Relaxed structures: Y3CuAl3

In Y3CuAl3, one Al atom in 12 (next to 2 Al) was replaced by Si, Ga or Ge. All runs used one cell of 28 atoms, in which the atoms and the lattice relaxed.

Y3CuAl3 (P-1), relaxed in N12 (VASP):
{"group": "P-1", "cell": {"a": 4.354, "b": 5.788, "c": 13.523, "alpha": 85.49, "beta": 80.74, "gamma": 67.92}, "sites": [["Al", "2i", 0.3609, 0.7386, 0.5403], ["Al", "2i", 0.3913, 0.1409, 0.0768], ["Al", "2i", 0.4533, 0.8565, 0.2372], ["Cu", "2i", 0.2509, 0.0982, 0.3987], ["Y", "2i", 0.0309, 0.3188, 0.6191], ["Y", "2i", 0.105, 0.7122, 0.0782], ["Y", "2i", 0.2516, 0.7247, 0.7718]]}

Y3CuAl3 (P-1), relaxed in HSE06 (our DFT code):
{"group": "P-1", "cell": {"a": 4.43, "b": 5.821, "c": 13.679, "alpha": 85.29, "beta": 80.73, "gamma": 67.7}, "sites": [["Al", "2i", 0.3605, 0.7377, 0.5414], ["Al", "2i", 0.3912, 0.1416, 0.0768], ["Al", "2i", 0.4569, 0.8491, 0.2371], ["Cu", "2i", 0.2508, 0.1012, 0.3971], ["Y", "2i", 0.0365, 0.3114, 0.6165], ["Y", "2i", 0.1004, 0.7199, 0.0785], ["Y", "2i", 0.2452, 0.7359, 0.7714]]}

Si substituting for Al (next to 2 Al) in Y3CuAl3 (P-1), 1 in 12, relaxed in r2SCAN (our DFT code):
28
Lattice="5.3609 2.1998 -0.0058 -5.3599 6.597 0.0077 0.3293 -2.1963 13.371" pbc="T T T"
Al 0.793 2.203 0.986
Y 3.889 2.235 0.998
Y -1.468 4.363 1.011
Al 0.804 6.593 1.008
Y 1.495 4.397 3.062
Y -3.866 6.593 3.073
Al -0.713 2.2 3.169
Al -0.722 6.597 3.163
Y 3.777 2.198 5.11
Y -1.58 4.403 5.126
Cu 0.675 2.201 5.294
Cu 0.664 6.597 5.308
Al 1.514 4.402 6.15
Al 1.501 -0.001 6.158
Al -1.194 2.201 7.237
Al -1.21 6.6 7.259
Cu -0.357 0.004 8.1
Cu -0.354 4.401 8.075
Y 1.892 2.197 8.252
Y -3.462 4.403 8.272
Al 1.051 0.009 10.221
Al 1.04 4.395 10.192
Y -1.167 2.161 10.343
Y 4.201 0.049 10.352
Si -0.431 0.013 12.336
Y 1.864 2.186 12.314
Y -3.547 4.416 12.312
Al -0.463 4.392 12.341

Si substituting for Al (next to 2 Al) in Y3CuAl3 (P-1), 1 in 12, relaxed in PBEsol (our DFT code):
28
Lattice="5.3172 2.1753 -0.0022 -5.3184 6.5289 0.0036 0.3363 -2.1741 13.2291" pbc="T T T"
Al 0.805 2.179 0.973
Y 3.855 2.216 0.988
Y -1.459 4.311 0.997
Al 0.813 6.524 0.992
Y 1.494 4.352 3.029
Y -3.824 6.525 3.033
Al -0.709 2.176 3.145
Al -0.72 6.528 3.132
Y 3.719 2.172 5.044
Y -1.597 4.358 5.055
Cu 0.666 2.176 5.245
Cu 0.652 6.527 5.255
Al 1.484 -0.003 6.103
Al 1.493 4.356 6.096
Al -1.172 2.177 7.151
Al -1.185 6.532 7.171
Cu -0.34 0.005 8.008
Cu -0.341 4.354 7.982
Y 1.911 2.171 8.18
Y -3.398 4.358 8.199
Al 1.054 0.009 10.107
Al 1.036 4.346 10.075
Y -1.162 2.133 10.243
Y 4.166 0.05 10.252
Si -0.432 0.012 12.209
Y 1.863 2.162 12.179
Al -0.47 4.344 12.213
Y -3.512 4.37 12.17

Si substituting for Al (next to 2 Al) in Y3CuAl3 (P-1), 1 in 12, relaxed in N12 (VASP):
28
Lattice="5.3315 2.1723 -0.0125 -5.3342 6.5233 0.0127 0.3127 -2.1737 13.2333" pbc="T T T"
Al 0.778 2.18 0.974
Y 3.83 2.22 0.955
Y -1.499 4.299 0.969
Al 0.786 6.515 0.987
Y 1.53 4.35 3.005
Y -3.799 6.518 3.009
Al -0.693 2.173 3.117
Al -0.705 6.522 3.102
Y 3.745 2.169 5.022
Y -1.588 4.354 5.039
Cu 0.647 2.172 5.261
Cu 0.635 6.518 5.268
Al 1.528 -0.007 6.09
Al 1.534 4.351 6.086
Al -1.233 2.177 7.171
Al -1.244 6.525 7.188
Cu -0.341 0.005 7.997
Cu -0.34 4.351 7.97
Y 1.882 2.169 8.2
Y -3.434 4.353 8.234
Al 1.015 0.01 10.139
Al 0.995 4.339 10.105
Y 4.124 0.059 10.277
Y -1.222 2.115 10.284
Si -0.436 0.007 12.216
Y 1.863 2.15 12.192
Al -0.483 4.34 12.216
Y -3.534 4.373 12.197

Si substituting for Al (next to 2 Al) in Y3CuAl3 (P-1), 1 in 12, relaxed in HSE06 (our DFT code):
28
Lattice="5.3634 2.2111 -0.0036 -5.3615 6.6285 0.0059 0.3344 -2.2064 13.3969" pbc="T T T"
Al 0.791 2.214 0.982
Y 3.896 2.247 0.998
Y -1.464 4.384 1.01
Al 0.803 6.625 1.004
Y 1.491 4.421 3.05
Y -3.871 6.621 3.064
Al -0.735 6.631 3.148
Al -0.723 2.21 3.154
Y 3.812 2.212 5.125
Y -1.544 4.424 5.137
Cu 0.68 2.212 5.302
Cu 0.67 6.629 5.317
Al 1.56 4.424 6.147
Al 1.546 0 6.157
Al -1.23 2.212 7.265
Al -1.251 6.631 7.292
Cu -0.356 0.003 8.115
Cu -0.351 4.422 8.095
Y 1.862 2.208 8.267
Y -3.492 4.423 8.285
Al 1.062 4.416 10.233
Al 1.066 0.01 10.26
Y 4.213 0.051 10.391
Y -1.158 2.173 10.378
Y 1.865 2.196 12.342
Y -3.546 4.438 12.338
Si -0.427 0.014 12.363
Al -0.457 4.414 12.37

Ga substituting for Al (next to 2 Al) in Y3CuAl3 (P-1), 1 in 12, relaxed in r2SCAN (our DFT code):
28
Lattice="5.3705 2.2027 -0.0082 -5.3685 6.6032 0.0103 0.3235 -2.1981 13.4313" pbc="T T T"
Al 0.784 2.204 1.008
Y 3.892 2.221 1.023
Y -1.475 4.386 1.034
Al 0.793 6.601 1.027
Y 1.492 4.402 3.088
Y -3.871 6.601 3.089
Al -0.717 2.202 3.197
Al -0.724 6.605 3.195
Y 3.787 2.204 5.143
Y -1.584 4.405 5.153
Cu 0.672 2.202 5.328
Cu 0.669 6.605 5.331
Al 1.51 -0.001 6.175
Al 1.51 4.407 6.178
Al -1.195 2.203 7.27
Al -1.194 6.607 7.273
Cu -0.351 0.003 8.118
Cu -0.353 4.405 8.107
Y 1.897 2.201 8.278
Y -3.461 4.405 8.3
Al 1.057 0.007 10.247
Al 1.039 4.403 10.229
Y 4.207 0.036 10.366
Y -1.169 2.177 10.376
Ga -0.471 0.009 12.392
Y 1.84 2.199 12.372
Y -3.565 4.41 12.377
Al -0.463 4.402 12.395

Ga substituting for Al (next to 2 Al) in Y3CuAl3 (P-1), 1 in 12, relaxed in PBEsol (our DFT code):
28
Lattice="5.3287 2.1762 -0.0046 -5.33 6.5318 0.0057 0.3311 -2.1754 13.2879" pbc="T T T"
Al 0.794 2.179 0.993
Y 3.856 2.197 1.017
Y -1.47 4.333 1.023
Al 0.802 6.529 1.012
Y -3.827 6.531 3.048
Y 1.496 4.353 3.052
Al -0.711 2.177 3.172
Al -0.719 6.531 3.167
Y 3.726 2.176 5.075
Y -1.605 4.356 5.081
Cu 0.664 2.176 5.277
Cu 0.659 6.53 5.276
Al 1.49 -0.004 6.12
Al 1.488 4.357 6.124
Al -1.171 2.178 7.181
Al -1.169 6.534 7.184
Cu -0.337 0.004 8.026
Cu -0.342 4.356 8.015
Y 1.92 2.174 8.204
Y -3.396 4.358 8.225
Al 1.054 0.006 10.129
Al 1.035 4.351 10.11
Y 4.168 0.032 10.264
Y -1.169 2.149 10.271
Y 1.843 2.174 12.237
Y -3.526 4.361 12.233
Ga -0.469 0.007 12.263
Al -0.469 4.351 12.266

Ga substituting for Al (next to 2 Al) in Y3CuAl3 (P-1), 1 in 12, relaxed in N12 (VASP):
28
Lattice="5.352 2.1747 -0.0146 -5.3539 6.5288 0.0146 0.3084 -2.176 13.303" pbc="T T T"
Al 0.776 2.18 1
Y 3.84 2.194 1
Y -1.511 4.334 1.014
Al 0.78 6.525 1.01
Y 1.541 4.353 3.03
Y -3.807 6.528 3.036
Al -0.693 2.176 3.149
Al -0.701 6.528 3.144
Y 3.761 2.174 5.054
Y -1.594 4.353 5.07
Cu 0.647 2.172 5.3
Cu 0.642 6.524 5.3
Al 1.537 -0.005 6.112
Al 1.536 4.352 6.115
Al -1.237 2.177 7.202
Al -1.238 6.53 7.204
Cu -0.341 0.003 8.015
Cu -0.344 4.354 8.004
Y 1.891 2.173 8.231
Y -3.448 4.353 8.259
Al 0.995 4.348 10.147
Al 1.015 0.004 10.162
Y 4.127 0.029 10.288
Y -1.235 2.147 10.304
Ga -0.476 0.003 12.281
Y 1.842 2.167 12.258
Al -0.475 4.348 12.282
Y -3.54 4.362 12.269

Ga substituting for Al (next to 2 Al) in Y3CuAl3 (P-1), 1 in 12, relaxed in HSE06 (our DFT code):
28
Lattice="5.3749 2.2162 -0.0067 -5.3701 6.6369 0.0102 0.3259 -2.2078 13.4621" pbc="T T T"
Al 0.784 2.215 1.01
Y 3.901 2.234 1.026
Y -1.47 4.411 1.037
Al 0.794 6.636 1.026
Y 1.49 4.426 3.078
Y -3.877 6.632 3.08
Al -0.73 2.214 3.186
Al -0.735 6.641 3.184
Y 3.825 2.219 5.157
Y -1.549 4.43 5.167
Cu 0.674 2.216 5.341
Cu 0.674 6.642 5.345
Al 1.557 0.001 6.175
Al 1.558 4.432 6.178
Al -1.234 2.215 7.3
Al -1.234 6.642 7.305
Cu -0.348 0.003 8.132
Cu -0.348 4.429 8.126
Y 1.868 2.214 8.297
Y -3.493 4.427 8.316
Al 1.073 0.008 10.287
Al 1.058 4.429 10.275
Y 4.216 0.04 10.405
Y -1.162 2.194 10.414
Ga -0.468 0.01 12.426
Y 1.834 2.212 12.406
Y -3.568 4.434 12.411
Al -0.458 4.429 12.43

Ge substituting for Al (next to 2 Al) in Y3CuAl3 (P-1), 1 in 12, relaxed in r2SCAN (our DFT code):
28
Lattice="5.3639 2.2014 -0.0063 -5.3622 6.5998 0.0086 0.3277 -2.1968 13.3915" pbc="T T T"
Al 0.805 2.203 1.004
Y 3.893 2.227 1.013
Y -1.467 4.375 1.026
Al 0.807 6.596 1.011
Y 1.496 4.403 3.071
Y -3.866 6.592 3.084
Al -0.71 2.201 3.176
Al -0.719 6.6 3.172
Y 3.776 2.2 5.114
Y -1.58 4.405 5.135
Cu 0.674 2.202 5.302
Cu 0.663 6.601 5.319
Al 1.5 0.001 6.17
Al 1.515 4.404 6.155
Al -1.195 2.199 7.245
Al -1.215 6.606 7.269
Cu -0.359 0.004 8.109
Cu -0.354 4.403 8.086
Y 1.892 2.205 8.261
Y -3.466 4.398 8.28
Al 1.062 0.009 10.214
Al 1.045 4.398 10.21
Y -1.165 2.178 10.348
Y 4.203 0.035 10.356
Y 1.852 2.189 12.333
Y -3.545 4.417 12.332
Ge -0.47 0.013 12.355
Al -0.46 4.396 12.362

Ge substituting for Al (next to 2 Al) in Y3CuAl3 (P-1), 1 in 12, relaxed in PBEsol (our DFT code):
28
Lattice="5.3226 2.1767 -0.0021 -5.3233 6.5317 0.0038 0.3365 -2.1747 13.243" pbc="T T T"
Al 0.816 2.179 0.99
Y 3.86 2.207 1.005
Y -1.46 4.324 1.013
Al 0.816 6.528 0.995
Y 1.496 4.359 3.036
Y -3.827 6.523 3.042
Al -0.718 6.531 3.141
Al -0.707 2.178 3.151
Y 3.721 2.174 5.047
Y -1.597 4.36 5.062
Cu 0.668 2.177 5.25
Cu 0.654 6.531 5.264
Al 1.484 -0.001 6.112
Al 1.495 4.357 6.1
Al -1.17 2.176 7.154
Al -1.188 6.537 7.175
Cu -0.342 0.004 8.013
Cu -0.34 4.357 7.99
Y 1.915 2.179 8.185
Y -3.402 4.354 8.201
Al 1.065 0.008 10.096
Al 1.044 4.35 10.088
Y 4.171 0.035 10.25
Y -1.159 2.15 10.24
Ge -0.469 0.012 12.222
Y 1.852 2.164 12.192
Al -0.466 4.349 12.228
Y -3.509 4.371 12.184

Ge substituting for Al (next to 2 Al) in Y3CuAl3 (P-1), 1 in 12, relaxed in N12 (VASP):
28
Lattice="5.3407 2.175 -0.0116 -5.3425 6.5292 0.0122 0.315 -2.1752 13.2551" pbc="T T T"
Al 0.791 2.181 0.992
Y 3.839 2.203 0.983
Y -1.5 4.325 0.999
Al 0.791 6.523 0.994
Y 1.536 4.357 3.014
Y -3.805 6.522 3.023
Al -0.692 2.175 3.126
Al -0.701 6.528 3.118
Y 3.752 2.172 5.03
Y -1.587 4.356 5.05
Cu 0.65 2.173 5.271
Cu 0.639 6.525 5.282
Al 1.531 -0.005 6.102
Al 1.538 4.353 6.093
Al -1.232 2.177 7.175
Al -1.246 6.532 7.192
Cu -0.343 0.004 8.005
Cu -0.34 4.355 7.981
Y 1.888 2.176 8.21
Y -3.442 4.352 8.236
Al 1.027 0.008 10.134
Al 1.006 4.345 10.122
Y 4.134 0.037 10.27
Y -1.22 2.143 10.275
Ge -0.473 0.009 12.237
Y 1.846 2.157 12.211
Al -0.475 4.346 12.239
Y -3.527 4.374 12.218

Ge substituting for Al (next to 2 Al) in Y3CuAl3 (P-1), 1 in 12, relaxed in HSE06 (our DFT code):
28
Lattice="5.3689 2.2127 -0.003 -5.3667 6.6326 0.0055 0.3361 -2.2074 13.4126" pbc="T T T"
Al 0.803 2.214 1.001
Y 3.901 2.238 1.016
Y -1.465 4.398 1.028
Al 0.806 6.629 1.007
Y 1.493 4.427 3.059
Y -3.874 6.622 3.073
Al -0.721 2.212 3.162
Al -0.733 6.635 3.157
Y 3.814 2.213 5.128
Y -1.544 4.427 5.146
Cu 0.682 2.213 5.308
Cu 0.672 6.635 5.326
Al 1.547 0.001 6.166
Al 1.563 4.425 6.151
Al -1.231 2.211 7.27
Al -1.254 6.638 7.298
Cu -0.356 0.003 8.12
Cu -0.35 4.425 8.103
Y 1.865 2.216 8.271
Y -3.498 4.42 8.287
Al 1.081 0.01 10.248
Al 1.069 4.419 10.247
Y 4.22 0.036 10.39
Y -1.155 2.191 10.377
Ge -0.463 0.013 12.378
Y 1.857 2.2 12.356
Y -3.542 4.439 12.352
Al -0.452 4.419 12.386
